Relaxed structures: VAg3

In VAg3, every Ag atom was replaced by Al, Ni or Pt. Each began in the structure of VAg3, and the atoms and the lattice relaxed within its symmetry.

VAg3 (I4/mmm), spin-polarized, not the ground state, relaxed in PBEsol (VASP):
{"group": "I4/mmm", "cell": {"a": 4.027, "c": 8.025}, "sites": [["Ag", "2b", 0, 0, 0.5], ["Ag", "4d", 0, 0.5, 0.25], ["V", "2a", 0, 0, 0]]}

VAg3 (I4/mmm), spin-polarized, not the ground state, relaxed in LDA (our DFT code):
{"group": "I4/mmm", "cell": {"a": 3.985, "c": 7.85}, "sites": [["Ag", "2b", 0, 0, 0.5], ["Ag", "4d", 0, 0.5, 0.25], ["V", "2a", 0, 0, 0]]}

VAl3 (I4/mmm), relaxed in PBEsol (VASP):
{"group": "I4/mmm", "cell": {"a": 3.739, "c": 8.249}, "sites": [["Al", "2b", 0, 0, 0.5], ["Al", "4d", 0, 0.5, 0.25], ["V", "2a", 0, 0, 0]]}

VNi3 (I4/mmm), relaxed in PBEsol (VASP):
{"group": "I4/mmm", "cell": {"a": 3.48, "c": 7.107}, "sites": [["Ni", "2b", 0, 0, 0.5], ["Ni", "4d", 0, 0.5, 0.25], ["V", "2a", 0, 0, 0]]}

VNi3 (I4/mmm), relaxed in LDA (our DFT code):
{"group": "I4/mmm", "cell": {"a": 3.445, "c": 7.035}, "sites": [["Ni", "2b", 0, 0, 0.5], ["Ni", "4d", 0, 0.5, 0.25], ["V", "2a", 0, 0, 0]]}

VPt3 (I4/mmm), spin-polarized, relaxed in PBEsol (VASP):
{"group": "I4/mmm", "cell": {"a": 3.84, "c": 7.81}, "sites": [["Pt", "2b", 0, 0, 0.5], ["Pt", "4d", 0, 0.5, 0.25], ["V", "2a", 0, 0, 0]]}

VPt3 (I4/mmm), spin-polarized, relaxed in LDA (our DFT code):
{"group": "I4/mmm", "cell": {"a": 3.819, "c": 7.741}, "sites": [["Pt", "2b", 0, 0, 0.5], ["Pt", "4d", 0, 0.5, 0.25], ["V", "2a", 0, 0, 0]]}

VPt3 (I4/mmm), held on the lattice of VAg3, spin-polarized, relaxed in PBEsol (VASP):
{"group": "I4/mmm", "cell": {"a": 4.027, "c": 8.025}, "sites": [["Pt", "2b", 0, 0, 0.5], ["Pt", "4d", 0, 0.5, 0.25], ["V", "2a", 0, 0, 0]]}

VPt3 (I4/mmm), held on the lattice of VAg3, spin-polarized, relaxed in LDA (our DFT code):
{"group": "I4/mmm", "cell": {"a": 3.985, "c": 7.85}, "sites": [["Pt", "2b", 0, 0, 0.5], ["Pt", "4d", 0, 0.5, 0.25], ["V", "2a", 0, 0, 0]]}

VPt3 (I4/mmm), held on the lattice of VAg3, spin-polarized, relaxed in r2SCAN (our DFT code) (doubtful: the result may have an error that comes from the set-up or the analysis):
{"group": "I4/mmm", "cell": {"a": 4.086, "c": 8.199}, "sites": [["Pt", "2b", 0, 0, 0.5], ["Pt", "4d", 0, 0.5, 0.25], ["V", "2a", 0, 0, 0]]}
